Relaxed structures: IrWO5

In IrWO5, a fraction x of the Ir atoms was replaced by Ru. Every composition used one cell of 14 atoms with 2 of these sites, and the atoms and the lattice relaxed.

IrWO5 (Pm), spin-polarized, relaxed in PBE (VASP):
{"group": "Pm", "cell": {"a": 3.958, "b": 3.803, "c": 6.543, "beta": 107.6}, "sites": [["Ir", "1a", 0.6512, 0, 0.8024], ["O", "1a", 0.1856, 0, 0.8712], ["O", "1a", 0.4946, 0, 0.4892], ["O", "1a", 0.8197, 0, 0.1395], ["O", "1b", 0.3457, 0.5, 0.1916], ["O", "1b", 0.6531, 0.5, 0.806], ["W", "1a", 0.35, 0, 0.2001]]}

RuWO5 (Pm), relaxed in PBE (VASP):
{"group": "Pm", "cell": {"a": 3.941, "b": 3.765, "c": 6.525, "beta": 107.56}, "sites": [["O", "1a", 0.1849, 0, 0.8697], ["O", "1a", 0.495, 0, 0.4899], ["O", "1a", 0.8225, 0, 0.1451], ["O", "1b", 0.3437, 0.5, 0.1884], ["O", "1b", 0.652, 0.5, 0.8037], ["Ru", "1a", 0.6517, 0, 0.8032], ["W", "1a", 0.3503, 0, 0.2001]]}
